Relaxed structures: InAlPSb

Biaxial strain was applied to InAlPSb in the (0001) plane. Positive strain is tensile. Indices refer to the conventional cell of the ordered crystal (R3m). The atoms and the rest of the lattice relaxed, so that the only stress is the imposed one.

InAlPSb (R3m), relaxed in r2SCAN+D3(BJ) (VASP):
{"group": "R3m", "cell": {"a": 4.256, "c": 20.727}, "sites": [["Al", "3a", 0, 0, 0.3823], ["In", "3a", 0, 0, 0.8682], ["P", "3a", 0, 0, 0.4957], ["Sb", "3a", 0, 0, 0.0039]]}

InAlPSb (R3m), -2% biaxial strain in the (0001) plane, relaxed in r2SCAN (VASP):
{"group": "R3m", "cell": {"a": 4.191, "c": 21.051}, "sites": [["Al", "3a", 0, 0, 0.3831], ["In", "3a", 0, 0, 0.869], ["P", "3a", 0, 0, 0.495], ["Sb", "3a", 0, 0, 0.0029]]}

InAlPSb (R3m), -2% biaxial strain in the (0001) plane, relaxed in PBEsol (VASP):
{"group": "R3m", "cell": {"a": 4.177, "c": 21.0}, "sites": [["Al", "3a", 0, 0, 0.6169], ["In", "3a", 0, 0, 0.131], ["P", "3a", 0, 0, 0.5047], ["Sb", "3a", 0, 0, 0.9974]]}

InAlPSb (R3m), -2% biaxial strain in the (0001) plane, relaxed in r2SCAN+D3(BJ) (VASP):
{"group": "R3m", "cell": {"a": 4.17, "c": 20.96}, "sites": [["Al", "3a", 0, 0, 0.6169], ["In", "3a", 0, 0, 0.1309], ["P", "3a", 0, 0, 0.505], ["Sb", "3a", 0, 0, 0.9972]]}

InAlPSb (R3m), -2% biaxial strain in the (0001) plane, relaxed in LDA (CP2K):
{"group": "R3m", "cell": {"a": 4.139, "c": 20.806}, "sites": [["Al", "3a", 0, 0, 0.3826], ["In", "3a", 0, 0, 0.8693], ["P", "3a", 0, 0, 0.495], ["Sb", "3a", 0, 0, 0.003]]}

InAlPSb (R3m), -1% biaxial strain in the (0001) plane, relaxed in r2SCAN (VASP):
{"group": "R3m", "cell": {"a": 4.234, "c": 20.936}, "sites": [["Al", "3a", 0, 0, 0.6173], ["In", "3a", 0, 0, 0.1314], ["P", "3a", 0, 0, 0.5047], ["Sb", "3a", 0, 0, 0.9966]]}

InAlPSb (R3m), -1% biaxial strain in the (0001) plane, relaxed in PBEsol (VASP):
{"group": "R3m", "cell": {"a": 4.22, "c": 20.873}, "sites": [["Al", "3a", 0, 0, 0.6173], ["In", "3a", 0, 0, 0.1315], ["P", "3a", 0, 0, 0.5043], ["Sb", "3a", 0, 0, 0.9969]]}

InAlPSb (R3m), -1% biaxial strain in the (0001) plane, relaxed in r2SCAN+D3(BJ) (VASP):
{"group": "R3m", "cell": {"a": 4.213, "c": 20.842}, "sites": [["Al", "3a", 0, 0, 0.3827], ["In", "3a", 0, 0, 0.8687], ["P", "3a", 0, 0, 0.4953], ["Sb", "3a", 0, 0, 0.0033]]}

InAlPSb (R3m), -1% biaxial strain in the (0001) plane, relaxed in LDA (CP2K):
{"group": "R3m", "cell": {"a": 4.182, "c": 20.685}, "sites": [["Al", "3a", 0, 0, 0.6178], ["In", "3a", 0, 0, 0.1311], ["P", "3a", 0, 0, 0.5046], ["Sb", "3a", 0, 0, 0.9965]]}

InAlPSb (R3m), +1% biaxial strain in the (0001) plane, relaxed in r2SCAN (VASP):
{"group": "R3m", "cell": {"a": 4.319, "c": 20.717}, "sites": [["Al", "3a", 0, 0, 0.3819], ["In", "3a", 0, 0, 0.8678], ["P", "3a", 0, 0, 0.4958], ["Sb", "3a", 0, 0, 0.0044]]}

InAlPSb (R3m), +1% biaxial strain in the (0001) plane, relaxed in PBEsol (VASP):
{"group": "R3m", "cell": {"a": 4.305, "c": 20.635}, "sites": [["Al", "3a", 0, 0, 0.3819], ["In", "3a", 0, 0, 0.8677], ["P", "3a", 0, 0, 0.4963], ["Sb", "3a", 0, 0, 0.0042]]}

InAlPSb (R3m), +1% biaxial strain in the (0001) plane, relaxed in r2SCAN+D3(BJ) (VASP):
{"group": "R3m", "cell": {"a": 4.298, "c": 20.615}, "sites": [["Al", "3a", 0, 0, 0.3819], ["In", "3a", 0, 0, 0.8678], ["P", "3a", 0, 0, 0.496], ["Sb", "3a", 0, 0, 0.0043]]}

InAlPSb (R3m), +1% biaxial strain in the (0001) plane, relaxed in LDA (CP2K):
{"group": "R3m", "cell": {"a": 4.266, "c": 20.454}, "sites": [["Al", "3a", 0, 0, 0.6185], ["In", "3a", 0, 0, 0.132], ["P", "3a", 0, 0, 0.504], ["Sb", "3a", 0, 0, 0.9955]]}

InAlPSb (R3m), +2% biaxial strain in the (0001) plane, relaxed in r2SCAN (VASP):
{"group": "R3m", "cell": {"a": 4.362, "c": 20.613}, "sites": [["Al", "3a", 0, 0, 0.6184], ["In", "3a", 0, 0, 0.1325], ["P", "3a", 0, 0, 0.5039], ["Sb", "3a", 0, 0, 0.9952]]}

InAlPSb (R3m), +2% biaxial strain in the (0001) plane, relaxed in PBEsol (VASP):
{"group": "R3m", "cell": {"a": 4.347, "c": 20.524}, "sites": [["Al", "3a", 0, 0, 0.6185], ["In", "3a", 0, 0, 0.1327], ["P", "3a", 0, 0, 0.5034], ["Sb", "3a", 0, 0, 0.9954]]}

InAlPSb (R3m), +2% biaxial strain in the (0001) plane, relaxed in r2SCAN+D3(BJ) (VASP):
{"group": "R3m", "cell": {"a": 4.341, "c": 20.509}, "sites": [["Al", "3a", 0, 0, 0.3815], ["In", "3a", 0, 0, 0.8674], ["P", "3a", 0, 0, 0.4962], ["Sb", "3a", 0, 0, 0.0048]]}

InAlPSb (R3m), +2% biaxial strain in the (0001) plane, relaxed in LDA (CP2K):
{"group": "R3m", "cell": {"a": 4.308, "c": 20.344}, "sites": [["Al", "3a", 0, 0, 0.6189], ["In", "3a", 0, 0, 0.1324], ["P", "3a", 0, 0, 0.5037], ["Sb", "3a", 0, 0, 0.9951]]}

InAlPSb (R3m), +2% biaxial strain in the (0001) plane, other dimensions held, relaxed in r2SCAN (VASP):
{"group": "R3m", "cell": {"a": 4.362, "c": 20.824}, "sites": [["Al", "3a", 0, 0, 0.6181], ["In", "3a", 0, 0, 0.1323], ["P", "3a", 0, 0, 0.5042], ["Sb", "3a", 0, 0, 0.9954]]}

InAlPSb (R3m), +2% biaxial strain in the (0001) plane, other dimensions held, relaxed in PBEsol (VASP):
{"group": "R3m", "cell": {"a": 4.347, "c": 20.752}, "sites": [["Al", "3a", 0, 0, 0.6181], ["In", "3a", 0, 0, 0.1324], ["P", "3a", 0, 0, 0.5038], ["Sb", "3a", 0, 0, 0.9957]]}

InAlPSb (R3m), +2% biaxial strain in the (0001) plane, other dimensions held, relaxed in r2SCAN+D3(BJ) (VASP):
{"group": "R3m", "cell": {"a": 4.341, "c": 20.727}, "sites": [["Al", "3a", 0, 0, 0.3818], ["In", "3a", 0, 0, 0.8677], ["P", "3a", 0, 0, 0.4959], ["Sb", "3a", 0, 0, 0.0046]]}

InAlPSb (R3m), +2% biaxial strain in the (0001) plane, other dimensions held, relaxed in LDA (CP2K):
{"group": "R3m", "cell": {"a": 4.308, "c": 20.566}, "sites": [["Al", "3a", 0, 0, 0.6186], ["In", "3a", 0, 0, 0.1321], ["P", "3a", 0, 0, 0.504], ["Sb", "3a", 0, 0, 0.9953]]}
